Relaxed structures: TiTa3Mo4

One point defect at a time was put into TiTa3Mo4: Mo-on-Ti antisite; Ta vacancy (site 1 of 3); Ta vacancy (site 2 of 3). The perfect cell has 32 atoms. Its lattice was held, and the atoms relaxed.

A neutral Mo-on-Ti antisite in TiTa3Mo4 (P4/mmm), 32-atom cell, relaxed in r2SCAN:
{"group": "I4/mmm", "cell": {"a": 9.067, "c": 12.777}, "sites": [["Mo", "2a", 0, 0, 0], ["Mo", "16n", 0, 0.2476, 0.1235], ["Mo", "16n", 0, 0.251, 0.3747], ["Ta", "4d", 0, 0.5, 0.25], ["Ta", "4e", 0, 0, 0.2515], ["Ta", "8f", 0.25, 0.25, 0.25], ["Ta", "8h", 0.2484, 0.2484, 0.5], ["Ti", "2b", 0, 0, 0.5], ["Ti", "4c", 0, 0.5, 0]]}

A neutral Mo-on-Ti antisite in TiTa3Mo4 (P4/mmm), 32-atom cell, relaxed in PBEsol:
{"group": "I4/mmm", "cell": {"a": 8.998, "c": 12.703}, "sites": [["Mo", "2a", 0, 0, 0], ["Mo", "16n", 0, 0.2481, 0.1236], ["Mo", "16n", 0, 0.2509, 0.375], ["Ta", "4d", 0, 0.5, 0.25], ["Ta", "4e", 0, 0, 0.2511], ["Ta", "8f", 0.25, 0.25, 0.25], ["Ta", "8h", 0.2488, 0.2488, 0.5], ["Ti", "2b", 0, 0, 0.5], ["Ti", "4c", 0, 0.5, 0]]}

A neutral Ta vacancy (site 1 of 3) in TiTa3Mo4 (P4/mmm), 32-atom cell, relaxed in r2SCAN:
{"group": "I4/mmm", "cell": {"a": 9.067, "c": 12.777}, "sites": [["Mo", "16n", 0, 0.2402, 0.1207], ["Mo", "16n", 0, 0.2543, 0.3731], ["Ta", "2b", 0, 0, 0.5], ["Ta", "4c", 0, 0.5, 0], ["Ta", "8f", 0.25, 0.25, 0.25], ["Ta", "8h", 0.2476, 0.2476, 0.5], ["Ti", "4d", 0, 0.5, 0.25], ["Ti", "4e", 0, 0, 0.2545]]}

A neutral Ta vacancy (site 1 of 3) in TiTa3Mo4 (P4/mmm), 32-atom cell, relaxed in PBEsol:
{"group": "I4/mmm", "cell": {"a": 8.998, "c": 12.703}, "sites": [["Mo", "16n", 0, 0.2413, 0.1215], ["Mo", "16n", 0, 0.2538, 0.3732], ["Ta", "2b", 0, 0, 0.5], ["Ta", "4c", 0, 0.5, 0], ["Ta", "8f", 0.25, 0.25, 0.25], ["Ta", "8h", 0.2485, 0.2485, 0.5], ["Ti", "4d", 0, 0.5, 0.25], ["Ti", "4e", 0, 0, 0.2534]]}

A neutral Ta vacancy (site 2 of 3) in TiTa3Mo4 (P4/mmm), 32-atom cell, relaxed in r2SCAN:
{"group": "I4/mmm", "cell": {"a": 9.067, "c": 12.777}, "sites": [["Mo", "16n", 0, 0.2405, 0.3812], ["Mo", "16n", 0, 0.2532, 0.1272], ["Ta", "2a", 0, 0, 0], ["Ta", "4c", 0, 0.5, 0], ["Ta", "4d", 0, 0.5, 0.25], ["Ta", "4e", 0, 0, 0.2483], ["Ta", "8f", 0.25, 0.25, 0.25], ["Ti", "8h", 0.2442, 0.2442, 0]]}

A neutral Ta vacancy (site 2 of 3) in TiTa3Mo4 (P4/mmm), 32-atom cell, relaxed in PBEsol:
{"group": "I4/mmm", "cell": {"a": 8.998, "c": 12.703}, "sites": [["Mo", "16n", 0, 0.2419, 0.3803], ["Mo", "16n", 0, 0.2528, 0.1266], ["Ta", "2a", 0, 0, 0], ["Ta", "4c", 0, 0.5, 0], ["Ta", "4d", 0, 0.5, 0.25], ["Ta", "4e", 0, 0, 0.2489], ["Ta", "8f", 0.25, 0.25, 0.25], ["Ti", "8h", 0.2459, 0.2459, 0]]}
